Computed properties of La5Zn4Al (P4/mmm)

The starting structure is a calculated one from the Alexandria database (agm003645525).

How was it computed?
Our DFT code relaxed the cell in r2SCAN, with our DFT code's soft PAW datasets, plane waves to 500 eV, Gaussian smearing of 0.1 eV. That geometry also served for the hybrid HSE06 (our DFT code). A copy was also relaxed with PBEsol (our DFT code) and the machine-learned potential PET-OMat-S.

Computing times, on virtual CPUs of a shared AMD EPYC server
Method | k-points | One run
r2SCAN (our DFT code) | 9×9×2 | 67 s on 1 CPU
r2SCAN (VASP) | 9×9×2 | not given
PBEsol (our DFT code) | 9×9×2 | 47 s on 1 CPU
v2-sregTM (VASP) | 9×9×2 | not given
r2SCAN+SOC (our DFT code) | 9×9×2 | 1.7 min on 2 CPUs
HSE06 (our DFT code) | 9×9×2 | 58 s on 8 CPUs
HSE12 (our DFT code) | 9×9×2 | 59 s on 8 CPUs
PET-OMat-S | n/a | under 1 s on 1 CPU
One run is the wall time to compute the 10-atom cell from scratch, at fixed geometry with those k-points, plus any analysis of its bands, orbitals and charges, which differs between methods.

HSE06 tends to make a metal's bands too wide and its moments too large, so a GGA is often nearer to measurement. The density of states is a broadened average over interpolated bands, and can be 20% or more from the value at the Fermi level itself.

What does the calculation predict?
Property | r2SCAN | HSE06 | PBEsol | PET-OMat-S
Formation energy (eV/atom) | −0.335 | n/a | −0.283 | −0.334
Volume per atom (Å³) | 26.72 | n/a | 25.37 | 26.76
Bulk modulus (GPa) | n/a | n/a | 52 | 45
Density of states at E_F (states/eV per atom) | 1.02 | 0.85 | 1.02 | n/a
Shear modulus (GPa) | n/a | n/a | 27 | 21
Debye temperature from elasticity (K) | n/a | n/a | 231 | 206
Highest phonon at Γ (cm⁻¹) | n/a | n/a | 202 | 201

It has no band gap in r2SCAN. It has none in HSE06 or HSE12 either.

What is known of its stability?
At 0 K, PBEsol finds no imaginary vibration at the zone centre, though PET-OMat-S finds a vibration that is very soft or unstable.

Where are the atoms?
The crystal is tetragonal (P4/mmm). Its primitive cell in POSCAR format:
La5Zn4Al
1.0
3.7485 0 0
0 3.7485 0
0 0 19.0193
Al Zn La
1 4 5
Direct
0.5 0.5 0.5
0.5 0.5 0.0991
0.5 0.5 0.9009
0.5 0.5 0.2967
0.5 0.5 0.7033
0 0 0
0 0 0.1979
0 0 0.8021
0 0 0.3977
0 0 0.6023